Tetragonal Ti4MoAl3 from first principles

Ti4MoAl3 was modelled from Sc4MoAl3 (I4/mmm) by replacing Sc by Ti.

Our DFT code relaxed the cell in r2SCAN, with our DFT code's soft PAW datasets, plane waves to 500 eV, Gaussian smearing of 0.1 eV. A copy was also relaxed with PBEsol (our DFT code).

Computing times, on virtual CPUs of a shared Intel Xeon server
Method | k-points | One run
r2SCAN (our DFT code) | 8×8×8 | 73 s on 1 CPU
PBEsol (our DFT code) | 8×8×8 | 46 s on 1 CPU
SCAN (VASP) | 8×8×8 | not given
OFR2 (VASP) | 8×8×8 | not given
HSE06 (our DFT code) | 7×7×7 | 44 s on 6 CPUs
HISS (our DFT code) | 7×7×7 | 47 s on 6 CPUs
One run is the wall time to compute the 8-atom cell from scratch, at fixed geometry with those k-points, plus any analysis of its bands, orbitals and charges, which differs between methods.

The resistivity is only the part that phonons cause in a perfect, ordered crystal, by the Boltzmann equation with harmonic phonons and no thermal expansion. In tests, half of 74 compounds measured 1.1 to 2 times r2SCAN's value, or 1.2 to 2.1 times PBEsol's, in part from their defects. A quarter measured more, carbides often several times as much, and a few about a third less than was computed. With a mean free path under about 3 nm a real metal's resistivity begins to saturate. That is left out, and may be why PBEsol puts titanium's and vanadium's about 25% high. Vanadium's is 60% high in r2SCAN, which makes its coupling too strong. The mean over directions is the inverse of the mean conductivity, and is near a polycrystal's value.

Method | Formation energy (eV/atom) | Volume per atom (Å³) | Resistivity from phonons at 300 K (mean over directions), in μΩ cm | Bulk modulus (GPa)
r2SCAN | −0.394 | 15.94 | n/a | n/a
PBEsol | −0.356 | 15.64 | 96.6 | 137

It has no band gap in r2SCAN, and the states at the Fermi level are mainly Ti d. It has none in HSE06 or HISS either.

At 0 K, r2SCAN finds no imaginary vibration in a supercell of 216 atoms.

The crystal is tetragonal (I4/mmm). Its primitive cell in JSON:
{"lattice_angstrom": [[0.0, -4.416, 0.0], [-4.416, 0.0, 0.0], [2.208, -2.208, -6.54]], "species": ["Al", "Al", "Al", "Ti", "Ti", "Ti", "Ti", "Mo"], "fractional": [[0.5, 0.5, 0.0], [0.2448, 0.7552, 0.5104], [0.7552, 0.2448, 0.4896], [0.6215, 0.8785, 0.7569], [0.3785, 0.1215, 0.2431], [0.1215, 0.3785, 0.7569], [0.8785, 0.6215, 0.2431], [0.0, 0.0, 0.0]]}